Relaxed structures: In3Al3N4P2

One point defect at a time was put into In3Al3N4P2: N vacancy (next to 1 Al); Al vacancy (site 2 of 3). The perfect cell has 24 atoms. Its lattice was held, and the atoms relaxed.

In3Al3N4P2 (P1), relaxed in r2SCAN:
24
Lattice="-0.0736 -3.5064 5.8544 0.0736 -3.5064 -5.8544 9.2545 1.7532 -0.1185" pbc="T T T"
Al 8.475 -3.506 -3.181
In 2.064 -3.506 -3.144
Al 4.967 -1.753 -2.738
N 0.995 -5.259 -2.415
N 4.124 -3.507 -2.361
N 0.995 -1.753 -2.415
P 7.312 -1.753 -2.156
In 0.904 -5.26 -0.217
In 3.926 -3.507 -0.197
In 0.904 -1.753 -0.217
In 3.926 0 -0.197
Al 7.508 -5.259 0.22
Al 7.508 -1.753 0.22
N 1.907 -3.506 0.528
N 1.907 0 0.528
P 5.265 -5.26 0.835
N 8.248 -3.506 0.768
P 5.265 -1.753 0.835
N 8.248 0 0.768
In 1.99 -3.506 2.711
Al 8.401 -3.506 2.673
Al 4.893 -1.753 3.116
N 4.051 -3.507 3.493
P 7.238 -1.753 3.699

In3Al3N4P2 (P1), relaxed in PBEsol:
24
Lattice="-0.0736 -3.4986 5.839 0.0736 -3.4986 -5.839 9.2486 1.7493 -0.1184" pbc="T T T"
Al 8.468 -3.499 -3.176
In 2.058 -3.499 -3.135
Al 4.95 -1.75 -2.721
N 0.996 -5.248 -2.405
N 4.11 -3.499 -2.355
N 0.996 -1.749 -2.405
P 7.296 -1.749 -2.156
In 0.91 -5.248 -0.218
In 3.925 -3.499 -0.193
In 0.91 -1.749 -0.218
In 3.925 0 -0.193
Al 7.515 -5.248 0.216
Al 7.515 -1.749 0.216
N 1.909 -3.498 0.529
N 1.909 0 0.529
P 5.271 -5.248 0.834
N 8.251 -3.498 0.756
P 5.271 -1.75 0.834
N 8.251 0 0.756
In 1.985 -3.499 2.704
Al 8.394 -3.499 2.663
Al 4.877 -1.75 3.118
N 4.036 -3.499 3.484
P 7.222 -1.749 3.683

A neutral N vacancy (next to 1 Al) in In3Al3N4P2 (P1), 24-atom cell, relaxed in r2SCAN:
23
Lattice="-0.0736 -3.5064 5.8544 0.0736 -3.5064 -5.8544 9.2545 1.7532 -0.1185" pbc="T T T"
Al 8.533 -3.507 -3.188
In 2.046 -3.392 -3.135
Al 4.96 -1.755 -2.747
N 1.05 -5.259 -2.436
N 4.143 -3.504 -2.35
P 7.34 -1.781 -2.14
In 0.898 -1.751 -0.263
In 0.926 -5.26 -0.237
In 3.918 -3.502 -0.186
In 3.92 -0.006 -0.185
Al 7.515 -5.284 0.232
Al 7.515 -1.729 0.235
N 1.89 -3.501 0.526
N 1.893 -0.004 0.525
P 5.273 -5.259 0.827
N 8.249 -3.506 0.767
P 5.274 -1.756 0.839
N 8.245 0 0.786
Al 8.26 -3.505 2.642
In 1.972 -3.621 2.721
Al 4.873 -1.753 3.114
N 4.069 -3.51 3.505
P 7.263 -1.725 3.713

A neutral N vacancy (next to 1 Al) in In3Al3N4P2 (P1), 24-atom cell, relaxed in PBEsol:
23
Lattice="-0.0736 -3.4986 5.839 0.0736 -3.4986 -5.839 9.2486 1.7493 -0.1184" pbc="T T T"
Al 8.52 -3.498 -3.179
In 2.021 -3.385 -3.125
Al 4.944 -1.75 -2.727
N 1.044 -5.249 -2.423
N 4.122 -3.496 -2.348
P 7.321 -1.769 -2.14
In 0.896 -1.745 -0.281
In 0.933 -5.25 -0.241
In 3.899 -3.491 -0.191
In 3.908 -0.01 -0.189
Al 7.536 -5.263 0.231
Al 7.538 -1.731 0.232
N 1.887 -3.489 0.527
N 1.896 -0.008 0.524
P 5.28 -5.245 0.823
N 8.264 -3.498 0.763
P 5.287 -1.755 0.841
N 8.248 0.002 0.776
In 1.942 -3.615 2.718
Al 8.327 -3.494 2.651
Al 4.856 -1.753 3.123
N 4.043 -3.506 3.491
P 7.242 -1.726 3.699

A neutral Al vacancy (site 2 of 3) in In3Al3N4P2 (P1), 24-atom cell, spin-polarized, relaxed in r2SCAN:
23
Lattice="-0.0736 -3.5064 5.8544 0.0736 -3.5064 -5.8544 9.2545 1.7532 -0.1185" pbc="T T T"
Al 8.343 -3.445 -3.154
In 1.945 -3.494 -3.145
Al 4.844 -1.754 -2.778
N 0.85 -5.235 -2.401
N 4.035 -3.533 -2.391
N 0.894 -1.747 -2.337
P 7.131 -1.671 -2.004
In 0.866 -5.292 -0.157
In 0.86 -1.75 -0.155
In 3.885 -3.193 -0.102
In 4.014 -0.374 -0.085
Al 7.388 -5.257 0.115
P 7.061 -1.3 0.203
N 1.953 -0.035 0.539
N 1.823 -3.516 0.582
P 5.109 -5.242 0.718
N 8.084 0.034 0.707
N 8.398 -3.983 0.879
Al 8.341 -3.564 2.64
In 1.866 -3.494 2.766
N 3.961 -3.499 3.482
Al 4.744 -1.764 3.466
P 7.105 -1.76 3.551

A neutral Al vacancy (site 2 of 3) in In3Al3N4P2 (P1), 24-atom cell, spin-polarized, relaxed in PBEsol:
23
Lattice="-0.0736 -3.4986 5.839 0.0736 -3.4986 -5.839 9.2486 1.7493 -0.1184" pbc="T T T"
Al 8.338 -3.419 -3.153
In 1.945 -3.485 -3.133
Al 4.829 -1.754 -2.764
N 0.853 -5.221 -2.39
N 4.021 -3.522 -2.379
N 0.891 -1.744 -2.329
P 7.108 -1.657 -1.981
In 0.883 -5.28 -0.162
In 0.864 -1.747 -0.153
In 3.891 -3.188 -0.096
In 4.032 -0.376 -0.079
Al 7.389 -5.252 0.095
P 7.047 -1.325 0.229
N 1.964 -0.037 0.539
N 1.832 -3.506 0.583
P 5.117 -5.231 0.714
N 8.081 0.021 0.699
N 8.39 -3.95 0.852
Al 8.333 -3.553 2.627
In 1.861 -3.487 2.762
N 3.946 -3.5 3.477
Al 4.728 -1.763 3.456
P 7.091 -1.75 3.523
